Relaxed structures: NaCl

Biaxial strain was applied to NaCl in the (110) plane. Positive strain is tensile. The atoms and the rest of the lattice relaxed, so that the only stress is the imposed one.

NaCl (Fm-3m), relaxed in WC (GPAW):
{"group": "Fm-3m", "cell": {"a": 5.609}, "sites": [["Cl", "4b", 0, 0, 0.5], ["Na", "4a", 0, 0, 0]]}

NaCl (Fm-3m), relaxed in rSCAN (VASP):
{"group": "Fm-3m", "cell": {"a": 5.563}, "sites": [["Cl", "4b", 0, 0, 0.5], ["Na", "4a", 0, 0, 0]]}

NaCl (Fm-3m), relaxed in LDA (SIESTA):
{"group": "Fm-3m", "cell": {"a": 5.477}, "sites": [["Cl", "4b", 0, 0, 0.5], ["Na", "4a", 0, 0, 0]]}

NaCl (Fm-3m), +0.8% biaxial strain in the (110) plane, relaxed in r2SCAN (VASP):
{"group": "Immm", "cell": {"a": 3.929, "b": 3.981, "c": 5.631}, "sites": [["Cl", "2c", 0, 0, 0.5], ["Na", "2a", 0, 0, 0]]}

NaCl (Fm-3m), +0.8% biaxial strain in the (110) plane, relaxed in PBEsol (Quantum ESPRESSO):
{"group": "Immm", "cell": {"a": 3.945, "b": 3.999, "c": 5.655}, "sites": [["Cl", "2c", 0, 0, 0.5], ["Na", "2a", 0, 0, 0]]}

NaCl (Fm-3m), +0.8% biaxial strain in the (110) plane, relaxed in WC (GPAW):
{"group": "Immm", "cell": {"a": 3.944, "b": 3.998, "c": 5.654}, "sites": [["Cl", "2c", 0, 0, 0.5], ["Na", "2a", 0, 0, 0]]}

NaCl (Fm-3m), +0.8% biaxial strain in the (110) plane, relaxed in rSCAN (VASP):
{"group": "Immm", "cell": {"a": 3.914, "b": 3.964, "c": 5.605}, "sites": [["Cl", "2c", 0, 0, 0.5], ["Na", "2a", 0, 0, 0]]}

NaCl (Fm-3m), +0.8% biaxial strain in the (110) plane, relaxed in LDA (SIESTA):
{"group": "Immm", "cell": {"a": 3.85, "b": 3.904, "c": 5.521}, "sites": [["Cl", "2c", 0, 0, 0.5], ["Na", "2a", 0, 0, 0]]}

NaCl (Fm-3m), +1.6% biaxial strain in the (110) plane, relaxed in r2SCAN (VASP):
{"group": "Immm", "cell": {"a": 3.91, "b": 4.013, "c": 5.675}, "sites": [["Cl", "2c", 0, 0, 0.5], ["Na", "2a", 0, 0, 0]]}

NaCl (Fm-3m), +1.6% biaxial strain in the (110) plane, relaxed in PBEsol (Quantum ESPRESSO):
{"group": "Immm", "cell": {"a": 3.923, "b": 4.031, "c": 5.7}, "sites": [["Cl", "2c", 0, 0, 0.5], ["Na", "2a", 0, 0, 0]]}

NaCl (Fm-3m), +1.6% biaxial strain in the (110) plane, relaxed in WC (GPAW):
{"group": "Immm", "cell": {"a": 3.922, "b": 4.029, "c": 5.698}, "sites": [["Cl", "2c", 0, 0, 0.5], ["Na", "2a", 0, 0, 0]]}

NaCl (Fm-3m), +1.6% biaxial strain in the (110) plane, relaxed in rSCAN (VASP):
{"group": "Immm", "cell": {"a": 3.895, "b": 3.995, "c": 5.65}, "sites": [["Cl", "2c", 0, 0, 0.5], ["Na", "2a", 0, 0, 0]]}

NaCl (Fm-3m), +1.6% biaxial strain in the (110) plane, relaxed in LDA (SIESTA):
{"group": "Immm", "cell": {"a": 3.828, "b": 3.935, "c": 5.565}, "sites": [["Cl", "2c", 0, 0, 0.5], ["Na", "2a", 0, 0, 0]]}

NaCl (Fm-3m), +2.4% biaxial strain in the (110) plane, relaxed in r2SCAN (VASP):
{"group": "Immm", "cell": {"a": 3.89, "b": 4.045, "c": 5.72}, "sites": [["Cl", "2c", 0, 0, 0.5], ["Na", "2a", 0, 0, 0]]}

NaCl (Fm-3m), +2.4% biaxial strain in the (110) plane, relaxed in PBEsol (Quantum ESPRESSO):
{"group": "Immm", "cell": {"a": 3.903, "b": 4.062, "c": 5.745}, "sites": [["Cl", "2c", 0, 0, 0.5], ["Na", "2a", 0, 0, 0]]}

NaCl (Fm-3m), +2.4% biaxial strain in the (110) plane, relaxed in WC (GPAW):
{"group": "Immm", "cell": {"a": 3.902, "b": 4.061, "c": 5.743}, "sites": [["Cl", "2c", 0, 0, 0.5], ["Na", "2a", 0, 0, 0]]}

NaCl (Fm-3m), +2.4% biaxial strain in the (110) plane, relaxed in rSCAN (VASP):
{"group": "Immm", "cell": {"a": 3.879, "b": 4.027, "c": 5.694}, "sites": [["Cl", "2c", 0, 0, 0.5], ["Na", "2a", 0, 0, 0]]}

NaCl (Fm-3m), +2.4% biaxial strain in the (110) plane, relaxed in LDA (SIESTA):
{"group": "Immm", "cell": {"a": 3.807, "b": 3.966, "c": 5.609}, "sites": [["Cl", "2c", 0, 0, 0.5], ["Na", "2a", 0, 0, 0]]}

NaCl (Fm-3m), +2.4% biaxial strain in the (110) plane, other dimensions held, relaxed in r2SCAN (VASP):
{"group": "Immm", "cell": {"a": 3.95, "b": 4.045, "c": 5.72}, "sites": [["Cl", "2c", 0, 0, 0.5], ["Na", "2a", 0, 0, 0]]}

NaCl (Fm-3m), +2.4% biaxial strain in the (110) plane, other dimensions held, relaxed in PBEsol (Quantum ESPRESSO):
{"group": "Immm", "cell": {"a": 3.967, "b": 4.062, "c": 5.745}, "sites": [["Cl", "2c", 0, 0, 0.5], ["Na", "2a", 0, 0, 0]]}

NaCl (Fm-3m), +2.4% biaxial strain in the (110) plane, other dimensions held, relaxed in WC (GPAW):
{"group": "Immm", "cell": {"a": 3.966, "b": 4.061, "c": 5.743}, "sites": [["Cl", "2c", 0, 0, 0.5], ["Na", "2a", 0, 0, 0]]}

NaCl (Fm-3m), +2.4% biaxial strain in the (110) plane, other dimensions held, relaxed in rSCAN (VASP):
{"group": "Immm", "cell": {"a": 3.932, "b": 4.027, "c": 5.694}, "sites": [["Cl", "2c", 0, 0, 0.5], ["Na", "2a", 0, 0, 0]]}

NaCl (Fm-3m), +2.4% biaxial strain in the (110) plane, other dimensions held, relaxed in LDA (SIESTA):
{"group": "Immm", "cell": {"a": 3.873, "b": 3.966, "c": 5.609}, "sites": [["Cl", "2c", 0, 0, 0.5], ["Na", "2a", 0, 0, 0]]}
